Tetragonal Ag4Ir5 from first principles

Ag4Ir5 was built from Ag4Cu5 (I4/mmm) by replacing Cu by Ir.

How was it computed?
We optimised the atoms and lattice with plane-wave r2SCAN in VASP, keeping the symmetry. For comparison we relaxed it with PBEsol (VASP) and the machine-learned potential MACE-MPA-0.

Computing times, on virtual CPUs of a shared Intel Xeon server
Method | k-points | One run
r2SCAN (VASP) | 10×10×10 | 3.1 min on 16 CPUs
PBEsol (VASP) | 10×10×10 | 3.2 min on 4 CPUs
OFR2 (VASP) | 10×10×10 | 2.3 min on 8 CPUs
MACE-MPA-0 | n/a | under 1 s on 1 CPU
One run is the wall time to compute the 9-atom cell from scratch, at fixed geometry with those k-points, plus any analysis of its bands, orbitals and charges, which differs between methods.

The cell's proportions changed by 29% as it relaxed. The density of states is a broadened average over interpolated bands, and can be 20% or more from the value at the Fermi level itself.

Where are the atoms?
The crystal is tetragonal (I4/mmm). Its primitive cell in extended XYZ format, in Å:
9
Lattice="0 -2.752 0 -2.752 0 0 1.376 -1.376 -18.4306" pbc="T T T"
Ir 0 0 0
Ir -1.376 -1.376 -14.669
Ir 0 -2.752 -3.762
Ir -1.376 -1.376 -1.941
Ir 0 -2.752 -16.489
Ag -1.376 -1.376 -10.318
Ag 0 -2.752 -8.113
Ag -1.376 -1.376 -5.909
Ag 0 -2.752 -12.521

What does the calculation predict?
Property | r2SCAN | PBEsol | MACE-MPA-0
Formation energy (eV/atom) | 0.104 | 0.103 | 0.105
Volume per atom (Å³) | 15.51 | 15.11 | 15.80
Bulk modulus (GPa) | n/a | n/a | 173
Density of states at E_F (states/eV per atom) | 0.68 | 0.71 | n/a

It has no band gap in r2SCAN, and the states at the Fermi level are mainly Ir d.

What is known of its stability?
At 0 K, MACE-MPA-0 finds no imaginary vibration in a supercell of 36 atoms. In r2SCAN it is unstable against its elements.